Relaxed structures: PbSn2Se2Te

In PbSn2Se2Te, every Sn atom was replaced by Mg, Cd or Hg. Each began in the structure of PbSn2Se2Te, and the atoms and the lattice relaxed within its symmetry.

PbSn2Se2Te (P3m1), relaxed in r2SCAN (GPAW) (doubtful):
{"group": "P3m1", "cell": {"a": 4.364, "c": 10.802}, "sites": [["Pb", "1b", "1/3", "2/3", 0.0054], ["Se", "1b", "1/3", "2/3", 0.5023], ["Se", "1c", "2/3", "1/3", 0.1884], ["Sn", "1a", 0, 0, 0.3295], ["Sn", "1c", "2/3", "1/3", 0.6428], ["Te", "1a", 0, 0, 0.8315]]}

PbSn2Se2Te (P3m1), relaxed in PBEsol (VASP):
{"group": "P3m1", "cell": {"a": 4.323, "c": 10.579}, "sites": [["Pb", "1b", "1/3", "2/3", 0.0141], ["Se", "1b", "1/3", "2/3", 0.4943], ["Se", "1c", "2/3", "1/3", 0.1817], ["Sn", "1a", 0, 0, 0.336], ["Sn", "1c", "2/3", "1/3", 0.6476], ["Te", "1a", 0, 0, 0.8261]]}

PbSn2Se2Te (P3m1), relaxed in LDA (GPAW):
{"group": "P3m1", "cell": {"a": 4.275, "c": 10.461}, "sites": [["Pb", "1b", "1/3", "2/3", 0.0139], ["Se", "1b", "1/3", "2/3", 0.4945], ["Se", "1c", "2/3", "1/3", 0.1817], ["Sn", "1a", 0, 0, 0.3357], ["Sn", "1c", "2/3", "1/3", 0.6477], ["Te", "1a", 0, 0, 0.8265]]}

PbSn2Se2Te (P3m1), relaxed in SCAN+rVV10 (VASP):
{"group": "P3m1", "cell": {"a": 4.328, "c": 10.966}, "sites": [["Pb", "1b", "1/3", "2/3", 0.999], ["Se", "1b", "1/3", "2/3", 0.5082], ["Se", "1c", "2/3", "1/3", 0.1922], ["Sn", "1a", 0, 0, 0.3252], ["Sn", "1c", "2/3", "1/3", 0.6403], ["Te", "1a", 0, 0, 0.8351]]}

PbMg2Se2Te (P3m1), relaxed in PBEsol (VASP):
{"group": "P3m1", "cell": {"a": 4.084, "c": 10.234}, "sites": [["Mg", "1a", 0, 0, 0.3401], ["Mg", "1c", "2/3", "1/3", 0.638], ["Pb", "1b", "1/3", "2/3", 0.0126], ["Se", "1b", "1/3", "2/3", 0.4959], ["Se", "1c", "2/3", "1/3", 0.2042], ["Te", "1a", 0, 0, 0.8093]]}

PbMg2Se2Te (P3m1), relaxed in LDA (GPAW):
{"group": "P3m1", "cell": {"a": 4.04, "c": 10.119}, "sites": [["Mg", "1a", 0, 0, 0.3402], ["Mg", "1c", "2/3", "1/3", 0.6382], ["Pb", "1b", "1/3", "2/3", 0.0127], ["Se", "1b", "1/3", "2/3", 0.4958], ["Se", "1c", "2/3", "1/3", 0.2039], ["Te", "1a", 0, 0, 0.8093]]}

PbMg2Se2Te (P3m1), relaxed in SCAN+rVV10 (VASP):
{"group": "P3m1", "cell": {"a": 4.087, "c": 10.297}, "sites": [["Mg", "1a", 0, 0, 0.3386], ["Mg", "1c", "2/3", "1/3", 0.6362], ["Pb", "1b", "1/3", "2/3", 0.0113], ["Se", "1b", "1/3", "2/3", 0.4976], ["Se", "1c", "2/3", "1/3", 0.2065], ["Te", "1a", 0, 0, 0.8098]]}

PbCd2Se2Te (P3m1), unstable to distortion according to a learned potential, relaxed in PBEsol (VASP):
{"group": "P3m1", "cell": {"a": 4.172, "c": 10.245}, "sites": [["Cd", "1a", 0, 0, 0.3389], ["Cd", "1c", "2/3", "1/3", 0.6429], ["Pb", "1b", "1/3", "2/3", 0.0136], ["Se", "1b", "1/3", "2/3", 0.4945], ["Se", "1c", "2/3", "1/3", 0.1952], ["Te", "1a", 0, 0, 0.8148]]}

PbCd2Se2Te (P3m1), unstable to distortion according to a learned potential, relaxed in LDA (GPAW):
{"group": "P3m1", "cell": {"a": 4.115, "c": 10.111}, "sites": [["Cd", "1a", 0, 0, 0.3393], ["Cd", "1c", "2/3", "1/3", 0.6428], ["Pb", "1b", "1/3", "2/3", 0.0134], ["Se", "1b", "1/3", "2/3", 0.4945], ["Se", "1c", "2/3", "1/3", 0.1959], ["Te", "1a", 0, 0, 0.814]]}

PbCd2Se2Te (P3m1), unstable to distortion according to a learned potential, relaxed in SCAN+rVV10 (VASP):
{"group": "P3m1", "cell": {"a": 4.183, "c": 10.353}, "sites": [["Cd", "1a", 0, 0, 0.3353], ["Cd", "1c", "2/3", "1/3", 0.6401], ["Pb", "1b", "1/3", "2/3", 0.0115], ["Se", "1b", "1/3", "2/3", 0.4974], ["Se", "1c", "2/3", "1/3", 0.1981], ["Te", "1a", 0, 0, 0.8176]]}

PbHg2Se2Te (P3m1), unstable to distortion according to a learned potential, relaxed in PBEsol (VASP):
{"group": "P3m1", "cell": {"a": 4.198, "c": 10.209}, "sites": [["Hg", "1a", 0, 0, 0.3417], ["Hg", "1c", "2/3", "1/3", 0.6444], ["Pb", "1b", "1/3", "2/3", 0.0146], ["Se", "1b", "1/3", "2/3", 0.493], ["Se", "1c", "2/3", "1/3", 0.1879], ["Te", "1a", 0, 0, 0.8184]]}

PbHg2Se2Te (P3m1), unstable to distortion according to a learned potential, relaxed in LDA (GPAW):
{"group": "P3m1", "cell": {"a": 4.152, "c": 10.09}, "sites": [["Hg", "1a", 0, 0, 0.3413], ["Hg", "1c", "2/3", "1/3", 0.6448], ["Pb", "1b", "1/3", "2/3", 0.0142], ["Se", "1b", "1/3", "2/3", 0.4931], ["Se", "1c", "2/3", "1/3", 0.1881], ["Te", "1a", 0, 0, 0.8184]]}

PbHg2Se2Te (P3m1), unstable to distortion according to a learned potential, relaxed in SCAN+rVV10 (VASP):
{"group": "P3m1", "cell": {"a": 4.216, "c": 10.226}, "sites": [["Hg", "1a", 0, 0, 0.3447], ["Hg", "1c", "2/3", "1/3", 0.6483], ["Pb", "1b", "1/3", "2/3", 0.0139], ["Se", "1b", "1/3", "2/3", 0.4921], ["Se", "1c", "2/3", "1/3", 0.1846], ["Te", "1a", 0, 0, 0.8164]]}

PbCd2Se2Te (P3m1), held on the lattice of PbSn2Se2Te, relaxed in r2SCAN (VASP) (doubtful):
{"group": "P3m1", "cell": {"a": 4.37, "c": 10.838}, "sites": [["Cd", "1a", 0, 0, 0.3133], ["Cd", "1c", "2/3", "1/3", 0.6184], ["Pb", "1b", "1/3", "2/3", 0.9987], ["Se", "1b", "1/3", "2/3", 0.5187], ["Se", "1c", "2/3", "1/3", 0.2183], ["Te", "1a", 0, 0, 0.8325]]}

PbCd2Se2Te (P3m1), held on the lattice of PbSn2Se2Te, relaxed in PBEsol (VASP):
{"group": "P3m1", "cell": {"a": 4.324, "c": 10.579}, "sites": [["Cd", "1a", 0, 0, 0.326], ["Cd", "1c", "2/3", "1/3", 0.6318], ["Pb", "1b", "1/3", "2/3", 0.006], ["Se", "1b", "1/3", "2/3", 0.5066], ["Se", "1c", "2/3", "1/3", 0.2061], ["Te", "1a", 0, 0, 0.8235]]}

PbCd2Se2Te (P3m1), held on the lattice of PbSn2Se2Te, relaxed in LDA (GPAW):
{"group": "P3m1", "cell": {"a": 4.276, "c": 10.455}, "sites": [["Cd", "1a", 0, 0, 0.3275], ["Cd", "1c", "2/3", "1/3", 0.6327], ["Pb", "1b", "1/3", "2/3", 0.0064], ["Se", "1b", "1/3", "2/3", 0.5055], ["Se", "1c", "2/3", "1/3", 0.2061], ["Te", "1a", 0, 0, 0.8217]]}

PbCd2Se2Te (P3m1), held on the lattice of PbSn2Se2Te, relaxed in SCAN+rVV10 (VASP):
{"group": "P3m1", "cell": {"a": 4.328, "c": 10.968}, "sites": [["Cd", "1a", 0, 0, 0.3113], ["Cd", "1c", "2/3", "1/3", 0.6169], ["Pb", "1b", "1/3", "2/3", 0.997], ["Se", "1b", "1/3", "2/3", 0.5209], ["Se", "1c", "2/3", "1/3", 0.2204], ["Te", "1a", 0, 0, 0.8335]]}
